ScCoO3 (P4mm)

This crystal was modelled from BiCoO3 (P4mm) by replacing Bi by Sc.

The geometry is from PBEsol (VASP, 520 eV cutoff) under symmetry constraints. Single-point runs followed with TPSS (VASP). Values from the machine-learned potential SevenNet-0 follow a separate relaxation.

Computing times, on virtual CPUs of a shared server
Method | k-points | One run
PBEsol (VASP) | 11×11×10 | 2.7 min on 1 CPU
TPSS (VASP) | 11×11×10 | 11 min on 2 CPUs
SevenNet-0 | n/a | under 1 s on 1 CPU
One run is the wall time to compute the 5-atom cell from scratch, at fixed geometry with those k-points, plus any analysis of its bands, orbitals and charges, which differs between methods.

A machine-learned potential finds that this structure, once disturbed, distorts and gains at least 213 meV per atom. The density of states is a broadened average over interpolated bands, and can be 20% or more from the value at the Fermi level itself. PBEsol often misses the gap of magnetic compounds like this one. Bulk ScCoO3 was computed with parallel spins. At its relaxed geometry under PBEsol, the lower of two antiparallel starts ends about 155 meV per magnetic atom lower, so the moment, gap and stability given are not the ground state's.

The crystal is tetragonal (P4mm). Its primitive cell in POSCAR format:
ScCoO3
1.0
3.4128 0 0
0 3.4128 0
0 0 4.6545
O Co Sc
3 1 1
Direct
0.5 0 0.7306
0.5 0.5 0.183
0 0.5 0.7306
0.5 0.5 0.5863
0 0 0.9981

Property | Method and value
Formation energy (eV/atom) | PBEsol gives −1.970
Spin moment per atom (μB) | PBEsol gives 0.37, TPSS gives 0.37
Volume per atom (Å³) | PBEsol gives 10.84, SevenNet-0 gives 12.30
Density of states at E_F (states/eV per atom) | PBEsol gives 0.53, TPSS gives 0.37

It has no band gap in PBEsol, and the states at the Fermi level are mainly Co d.

At 0 K, SevenNet-0 finds it unstable, with imaginary vibration at the zone centre (down to 125i cm⁻¹).